Relaxed structures: La2FeHgO6

The Hg and La atoms of La2FeHgO6 were arranged in different patterns on the sites that they share. All patterns used one cell of 20 atoms with 6 of these sites, and the atoms and the lattice relaxed.

La2FeHgO6 (R-3), R-3 order with 57% unlike pairs, spin-polarized, relaxed in r2SCAN (VASP):
{"group": "R-3", "cell": {"a": 5.891, "c": 13.349}, "sites": [["Fe", "3b", 0, 0, 0.5], ["Hg", "3a", 0, 0, 0], ["La", "6c", 0, 0, 0.2598], ["O", "18f", 0.0413, 0.2812, 0.5823]]}

La2FeHgO6 (R-3), R-3 order with 57% unlike pairs, spin-polarized, relaxed in PBEsol (GPAW):
{"group": "R-3", "cell": {"a": 5.87, "c": 13.168}, "sites": [["Fe", "3b", 0, 0, 0.5], ["Hg", "3a", 0, 0, 0], ["La", "6c", 0, 0, 0.2607], ["O", "18f", 0.0398, 0.2811, 0.5829]]}

La2FeHgO6 (R3), R3 order with 43% unlike pairs, spin-polarized, unstable to distortion according to a learned potential, relaxed in PBEsol (GPAW):
{"group": "R3", "cell": {"a": 5.854, "c": 26.681}, "sites": [["Fe", "3a", 0, 0, 0.2484], ["Fe", "3a", 0, 0, 0.7528], ["Hg", "3a", 0, 0, 0.0056], ["Hg", "3a", 0, 0, 0.3641], ["La", "3a", 0, 0, 0.1288], ["La", "3a", 0, 0, 0.4928], ["La", "3a", 0, 0, 0.635], ["La", "3a", 0, 0, 0.8784], ["O", "9b", 0.0205, 0.7464, 0.7111], ["O", "9b", 0.0416, 0.6068, 0.8741], ["O", "9b", 0.0861, 0.3613, 0.9515], ["O", "9b", 0.092, 0.4028, 0.4614]]}
